Relaxed structures: LaLuO3

Films of LaLuO3 with (11-20) faces were cut to different thicknesses. Each has the bulk's composition, and bare surfaces. Indices refer to the conventional cell of the ordered crystal (P3m1). The in-plane lattice was held at the bulk's, and all atoms relaxed.

The (11-20) surface of LaLuO3 (P3m1), 3.7 Å film, relaxed in PBEsol (VASP):
10
Lattice="5.8726 0 0 0 6.4912 0 0 0 14.8739" pbc="T T F"
O 3.785 3.33 6.158
La 1.523 3.336 6.408
O 2.238 5.48 6.715
O 5.685 0.789 6.894
Lu 4.387 5.457 7.052
Lu 4.387 2.211 7.822
O 5.685 4.034 7.98
O 2.238 2.234 8.159
La 1.523 0.091 8.465
O 3.785 0.084 8.716

The (11-20) surface of LaLuO3 (P3m1), 5.6 Å film, relaxed in PBEsol (VASP):
15
Lattice="5.8726 0 0 0 6.4912 0 0 0 16.7478" pbc="T T F"
O 2.026 5.458 6.118
La 1.718 3.253 6.51
O 4.022 3.571 6.523
Lu 4.089 5.669 6.467
O 5.492 0.925 6.91
O 2.442 2.05 8.374
Lu 4.602 2.363 8.374
O 0.517 3.986 8.374
O 3.539 5.879 8.374
La 1.187 6.391 8.374
O 5.492 0.925 9.837
La 1.718 3.253 10.238
O 4.022 3.571 10.225
Lu 4.089 5.669 10.28
O 2.026 5.458 10.63

The (11-20) surface of LaLuO3 (P3m1), 7.5 Å film, relaxed in PBEsol (VASP):
20
Lattice="5.8726 0 0 0 6.4912 0 0 0 18.6217" pbc="T T F"
La 1.572 3.384 6.336
O 3.873 3.364 6.354
O 2.274 5.501 6.507
O 5.569 0.79 6.859
Lu 4.375 5.462 6.95
Lu 4.304 2.155 8.048
O 2.111 2.16 8.089
O 0.096 4.281 8.08
La 1.369 6.469 8.4
O 3.819 6.463 8.714
O 3.819 3.217 9.908
La 1.369 3.223 10.222
O 0.096 1.035 10.542
O 2.111 5.406 10.533
Lu 4.304 5.4 10.574
Lu 4.375 2.217 11.671
O 5.569 4.035 11.763
O 2.274 2.256 12.115
La 1.572 0.138 12.285
O 3.873 0.119 12.268
